Relaxed structures: YZnPO

In YZnPO, every Y atom was replaced by Sc or La. Each began in the structure of YZnPO, and the atoms and the lattice relaxed within its symmetry.

YZnPO (P4/nmm), relaxed in r2SCAN (VASP):
{"group": "P4/nmm", "origin": 2, "cell": {"a": 3.883, "c": 8.667}, "sites": [["O", "2b", 0.25, 0.75, 0.5], ["P", "2c", 0.25, 0.25, 0.1734], ["Y", "2c", 0.25, 0.25, 0.6274], ["Zn", "2a", 0.25, 0.75, 0]]}

YZnPO (P4/nmm), relaxed in PBEsol (VASP):
{"group": "P4/nmm", "origin": 2, "cell": {"a": 3.853, "c": 8.54}, "sites": [["O", "2b", 0.25, 0.75, 0.5], ["P", "2c", 0.25, 0.25, 0.1773], ["Y", "2c", 0.25, 0.25, 0.6291], ["Zn", "2a", 0.25, 0.75, 0]]}

YZnPO (P4/nmm), relaxed in AM05 (SIESTA):
{"group": "P4/nmm", "origin": 2, "cell": {"a": 3.863, "c": 8.515}, "sites": [["O", "2b", 0.25, 0.75, 0.5], ["P", "2c", 0.25, 0.25, 0.1803], ["Y", "2c", 0.25, 0.25, 0.6298], ["Zn", "2a", 0.25, 0.75, 0]]}

ScZnPO (P4/nmm), unstable to distortion according to a learned potential, relaxed in PBEsol (VASP):
{"group": "P4/nmm", "origin": 2, "cell": {"a": 3.712, "c": 8.312}, "sites": [["O", "2b", 0.25, 0.75, 0.5], ["P", "2c", 0.25, 0.25, 0.189], ["Sc", "2c", 0.25, 0.25, 0.6171], ["Zn", "2a", 0.25, 0.75, 0]]}

ScZnPO (P4/nmm), unstable to distortion according to a learned potential, relaxed in AM05 (SIESTA):
{"group": "P4/nmm", "origin": 2, "cell": {"a": 3.72, "c": 8.235}, "sites": [["O", "2b", 0.25, 0.75, 0.5], ["P", "2c", 0.25, 0.25, 0.193], ["Sc", "2c", 0.25, 0.25, 0.619], ["Zn", "2a", 0.25, 0.75, 0]]}

LaZnPO (P4/nmm), relaxed in r2SCAN (VASP):
{"group": "P4/nmm", "origin": 2, "cell": {"a": 4.027, "c": 8.932}, "sites": [["La", "2c", 0.25, 0.25, 0.6391], ["O", "2b", 0.25, 0.75, 0.5], ["P", "2c", 0.25, 0.25, 0.1614], ["Zn", "2a", 0.25, 0.75, 0]]}

LaZnPO (P4/nmm), relaxed in PBEsol (VASP):
{"group": "P4/nmm", "origin": 2, "cell": {"a": 3.99, "c": 8.767}, "sites": [["La", "2c", 0.25, 0.25, 0.6412], ["O", "2b", 0.25, 0.75, 0.5], ["P", "2c", 0.25, 0.25, 0.1656], ["Zn", "2a", 0.25, 0.75, 0]]}

LaZnPO (P4/nmm), relaxed in AM05 (SIESTA):
{"group": "P4/nmm", "origin": 2, "cell": {"a": 4.008, "c": 8.761}, "sites": [["La", "2c", 0.25, 0.25, 0.6421], ["O", "2b", 0.25, 0.75, 0.5], ["P", "2c", 0.25, 0.25, 0.1677], ["Zn", "2a", 0.25, 0.75, 0]]}

ScZnPO (P4/nmm), held on the lattice of YZnPO, relaxed in r2SCAN (VASP):
{"group": "P4/nmm", "origin": 2, "cell": {"a": 3.883, "c": 8.667}, "sites": [["O", "2b", 0.25, 0.75, 0.5], ["P", "2c", 0.25, 0.25, 0.1783], ["Sc", "2c", 0.25, 0.25, 0.6059], ["Zn", "2a", 0.25, 0.75, 0]]}

ScZnPO (P4/nmm), held on the lattice of YZnPO, relaxed in PBEsol (VASP):
{"group": "P4/nmm", "origin": 2, "cell": {"a": 3.853, "c": 8.54}, "sites": [["O", "2b", 0.25, 0.75, 0.5], ["P", "2c", 0.25, 0.25, 0.1821], ["Sc", "2c", 0.25, 0.25, 0.6069], ["Zn", "2a", 0.25, 0.75, 0]]}

ScZnPO (P4/nmm), held on the lattice of YZnPO, relaxed in AM05 (SIESTA):
{"group": "P4/nmm", "origin": 2, "cell": {"a": 3.863, "c": 8.515}, "sites": [["O", "2b", 0.25, 0.75, 0.5], ["P", "2c", 0.25, 0.25, 0.1855], ["Sc", "2c", 0.25, 0.25, 0.6088], ["Zn", "2a", 0.25, 0.75, 0]]}
